Tetragonal TiVGe2 from first principles

TiVGe2 was built from TiVC2 (P4/mmm; itself made from HfZrC2 by substitution) by replacing C by Ge.

PBEsol: plane-wave DFT (our DFT code), gave the structure
MACE-MPA-0: machine-learned potential, relaxed for itself

Computing times, on virtual CPUs of a shared Intel Xeon (Granite Rapids) server
Method | k-points | Work | Runs | Total CPU time
PBEsol (our DFT code) | 11×11×8 or 13×13×9 | 5 cells of 4 atoms, relaxed, some with phonons, elastic constants, plasma energy and resistivity | 120 | 6.7 h
r2SCAN (our DFT code) | 11×11×8 or 13×13×9 | 5 cells of 4 atoms, relaxed, some with resistivity | 25 | 60 h
MACE-MPA-0 | n/a | 5 cells of 4 atoms, relaxed, some with phonons and elastic constants | 94 | 0.7 min
This crystal was computed as one of a series. A total includes any relaxation, mostly from another method's geometry, and further runs for band edges, spin states, other properties or references, whose cells and meshes can differ.

The plasma energy is the unscreened one, from the bands' slopes on the Fermi surface, which was sampled on a fine grid of its own, and not on the k-mesh. It is not the plasmon's energy, which is shifted by transitions between bands. Among metals that have been measured, Drude fits to optical data mostly come within 10% of such values for simple and noble metals. They are up to about 40% lower for transition metals and their compounds, and lower still for strongly correlated ones. The mean over directions is a root mean square.

The crystal is tetragonal (P4/mmm). Its primitive cell in extended XYZ format, in Å:
4
Lattice="3.564 0 0 0 3.564 0 0 0 5.0312" pbc="T T T"
Ge 0 0 2.516
Ge 1.782 1.782 0
Ti 1.782 1.782 2.516
V 0 0 0

Property | Method and value
Formation energy (eV/atom) | PBEsol gives −0.226, MACE-MPA-0 gives −0.208
Volume per atom (Å³) | PBEsol gives 15.98, MACE-MPA-0 gives 16.20
Drude plasma energy (mean over directions), in eV | PBEsol gives 3.15

It has no band gap in PBEsol, and the states at the Fermi level are mainly V d and Ti d.

At 0 K, PBEsol finds almost no stiffness against one strain, though local-orbital LDA in the program CP2K finds no imaginary vibration at the zone centre.